Relaxed structures: Si5GeN8

The amount of In in Si5GeN8 was varied, by putting it in place of one Si atom (site 2 of 2) in cells of 28 and 14 atoms. In each cell the atoms and the lattice relaxed.

In substituting for Si (site 2 of 2) in Si5GeN8 (I-4), 10% In, spin-polarized, relaxed in r2SCAN:
{"group": "P-4", "cell": {"a": 6.556, "c": 6.69}, "sites": [["Ge", "2g", 0, 0.5, 0.7406], ["In", "1d", 0.5, 0.5, 0.5], ["N", "4h", 0.0419, 0.2103, 0.1491], ["N", "4h", 0.0434, 0.2686, 0.5847], ["N", "4h", 0.2298, 0.532, 0.9018], ["N", "4h", 0.2407, 0.5343, 0.3216], ["Si", "1a", 0, 0, 0], ["Si", "4h", 0.1034, 0.7505, 0.365], ["Si", "4h", 0.245, 0.3783, 0.1164]]}

In substituting for Si (site 2 of 2) in Si5GeN8 (I-4), 10% In, spin-polarized, relaxed in PBEsol:
{"group": "P-4", "cell": {"a": 6.557, "c": 6.714}, "sites": [["Ge", "2g", 0, 0.5, 0.7406], ["In", "1d", 0.5, 0.5, 0.5], ["N", "4h", 0.0414, 0.211, 0.1487], ["N", "4h", 0.0427, 0.2678, 0.5855], ["N", "4h", 0.23, 0.5315, 0.9016], ["N", "4h", 0.2406, 0.5332, 0.323], ["Si", "1a", 0, 0, 0], ["Si", "4h", 0.1027, 0.7503, 0.3652], ["Si", "4h", 0.2453, 0.3787, 0.1165]]}

In substituting for Si (site 2 of 2) in Si5GeN8 (I-4), 20% In, spin-polarized, relaxed in r2SCAN:
{"group": "I-4", "cell": {"a": 6.66, "c": 6.836}, "sites": [["Ge", "2b", 0, 0, 0.5], ["In", "2d", 0, 0.5, 0.75], ["N", "8g", 0.039, 0.2309, 0.3425], ["N", "8g", 0.0471, 0.2559, 0.9246], ["Si", "8g", 0.107, 0.7522, 0.125]]}

In substituting for Si (site 2 of 2) in Si5GeN8 (I-4), 20% In, spin-polarized, relaxed in PBEsol:
{"group": "I-4", "cell": {"a": 6.656, "c": 6.863}, "sites": [["Ge", "2b", 0, 0, 0.5], ["In", "2d", 0, 0.5, 0.75], ["N", "8g", 0.0385, 0.2312, 0.3427], ["N", "8g", 0.0464, 0.2562, 0.9239], ["Si", "8g", 0.1066, 0.752, 0.1252]]}
